Crystal record: FeMnCdPb (P4mm)

FeMnCdPb was modelled from FeNiHgPb (P4mm; itself made from NiAl by substitution) by replacing Hg by Cd, then replacing Ni by Mn.

Method
The geometry is from PBEsol (VASP, 500 eV cutoff) under symmetry constraints. Values from the machine-learned potential SevenNet-l3i5 follow a separate relaxation.

Computing times, on virtual CPUs of a shared Intel Xeon server
Method | k-points | One run
PBEsol (VASP) | 12×12×6 | 3.4 min on 1 CPU
SevenNet-l3i5 | n/a | under 1 s on 1 CPU
One run is the wall time to compute the 4-atom cell from scratch, at fixed geometry with those k-points, plus any analysis of its bands, orbitals and charges, which differs between methods.

A machine-learned potential finds that this structure, once disturbed, distorts and gains at least 110 meV per atom. The formation energy's elemental references include antiferromagnetic fcc Mn. The Fermi velocity is from interpolated bands, which at times puts it 10 to 20% too low. The density of states is a broadened average over interpolated bands, and can be 20% or more from the value at the Fermi level itself. Bulk FeMnCdPb was computed with parallel spins. At its relaxed geometry under PBEsol, one antiparallel start ends about 145 meV per magnetic atom higher, and no other order was tried.

Structure
data_FeMnCdPb
_symmetry_space_group_name_H-M 'P4mm'
_symmetry_Int_Tables_number 99
_cell_length_a 3.416
_cell_length_b 3.416
_cell_length_c 5.962
_cell_angle_alpha 90
_cell_angle_beta 90
_cell_angle_gamma 90
loop_
_atom_site_label
_atom_site_fract_x
_atom_site_fract_y
_atom_site_fract_z
Fe1 0 0 0.508
Mn1 0 0 0.9867
Cd1 0.5 0.5 0.7468
Pb1 0.5 0.5 0.2585

Properties
Property | PBEsol | SevenNet-l3i5
Formation energy (eV/atom) | 0.507 | 0.483
Spin moment per atom (μB) | 1.50 | n/a
Volume per atom (Å³) | 17.39 | 18.28
Density of states at E_F (states/eV per atom) | 0.88 | n/a
Mean Fermi velocity (10⁵ m/s) | 2.8 | n/a

It has no band gap in PBEsol, and the states at the Fermi level are mainly Fe d and Mn d.

Stability
At 0 K, SevenNet-l3i5 finds almost no stiffness against one strain. In PBEsol it is unstable against its elements.